Magnetic moments of EuAuSiGe2 (Cmmm)

The starting structure is that of HoNiGe3 (Cmmm), with Ho replaced by Eu, Ni replaced by Au, and the Ge on one of its sites replaced by Si.

VASP relaxed the atoms and the lattice in PBE+U, with PBE PAW potentials (Si, Ge_d, Eu, Au), a 520 eV cutoff, Gaussian smearing of 0.1 eV, U = 6 eV on Eu f and 6×6×6 k-points along the computed cell's own vectors. The spins are collinear and spin–orbit coupling is left out, so no moment has an orbital part. An atom's moment is the part within a sphere round it, so the atoms' moments needn't add up to the cell's. In a test, a search of spin orders like the one below ended with antiparallel spins for three in four known antiferromagnets, and with parallel ones for seven in eight ferromagnets.

Computing times, on virtual CPUs of a shared server
Method | k-points | Work | Runs | Total CPU time
PBE+U (VASP) | 6×6×6 | 1 cell of 10 atoms, relaxed | 8 | 29 h
A total includes any relaxation, mostly from another method's geometry, and further runs for band edges, spin states, other properties or references, whose cells and meshes can differ.

A machine-learned potential finds that the relaxed structure, once disturbed, distorts and gains about 47 meV per atom or more. The PBE+U formation energy is against the pure elements, each relaxed by the same method, and has no fitted corrections. In a test on known compounds, such values lay typically 0.05 eV per atom from measured enthalpies, and over 0.18 in one case of ten. It doesn't show whether the crystal is stable against other compounds.

The crystal is orthorhombic, Cmmm (No. 65), with a = 4.437 Å, b = 22.837 Å, c = 4.335 Å. These and the sites are of the conventional cell, and the computed one has 10 atoms.

Element | Site | Position | Spin moment in PBE+U (μB)
Si | 4j | 0, 0.4476, 1/2 | 0.00
Ge | 4i | 0, 0.2772, 0 | −0.01
Ge | 4i | 0, 0.0537, 0 | 0.00
Eu | 4j | 0, 0.1674, 1/2 | 6.72
Au | 4i | 0, 0.3891, 0 | −0.01

Property | Method and value
Net spin moment of the 10-atom cell | PBE+U gives 14.14 μB
Formation energy | PBE+U gives −0.299 eV/atom
Volume | PBE+U gives 21.96 Å³ per atom

In PBE+U the state given has parallel spins, and no gap or one of under 0.1 eV. Its spins started with sizes of 7 μB on Eu. The crystal was first relaxed from a start with parallel spins, and two other patterns of signs were then tried at that geometry. The first state is the one given. The nearest other had antiparallel spins that cancel, and lay within 1 meV per atom of Eu of it, above or below. So small a difference leaves the true order open. The relaxation kept the symmetry of the atoms and their starting spins. Any distortions of under 0.02 Å were then averaged out.